Relaxed structures: V2SeS

In V2SeS, every V atom was replaced by Ti, Nb or Ta. Each began in the structure of V2SeS, and the atoms and the lattice relaxed within its symmetry.

Ti2SeS (P-6m2), relaxed in PBEsol (VASP):
{"group": "P-6m2", "cell": {"a": 3.279, "c": 6.605}, "sites": [["S", "1f", "2/3", "1/3", 0.5], ["Se", "1c", "1/3", "2/3", 0], ["Ti", "2g", 0, 0, 0.2631]]}

Nb2SeS (P-6m2), held on the lattice of V2SeS, relaxed in PBEsol (VASP):
{"group": "P-6m2", "cell": {"a": 3.195, "c": 6.276}, "sites": [["Nb", "2g", 0, 0, 0.2637], ["S", "1f", "2/3", "1/3", 0.5], ["Se", "1c", "1/3", "2/3", 0]]}
